Relaxed structures: AlBNP

Hydrostatic pressure was applied to AlBNP. The atoms and the lattice relaxed at each pressure.

AlBNP (P-6m2), at 1 GPa, relaxed in PBE+D3(BJ) (VASP):
{"group": "P-6m2", "cell": {"a": 3.155, "c": 6.685}, "sites": [["Al", "1e", "2/3", "1/3", 0], ["B", "1b", 0, 0, 0.5], ["N", "1a", 0, 0, 0], ["P", "1d", "1/3", "2/3", 0.5]]}

AlBNP (P-6m2), at 2 GPa, relaxed in PBE+D3(BJ) (VASP):
{"group": "P-6m2", "cell": {"a": 3.15, "c": 6.504}, "sites": [["Al", "1e", "2/3", "1/3", 0], ["B", "1b", 0, 0, 0.5], ["N", "1a", 0, 0, 0], ["P", "1d", "1/3", "2/3", 0.5]]}

AlBNP (P-6m2), at 4 GPa, relaxed in PBE+D3(BJ) (VASP):
{"group": "P-6m2", "cell": {"a": 3.143, "c": 6.239}, "sites": [["Al", "1e", "2/3", "1/3", 0], ["B", "1b", 0, 0, 0.5], ["N", "1a", 0, 0, 0], ["P", "1d", "1/3", "2/3", 0.5]]}
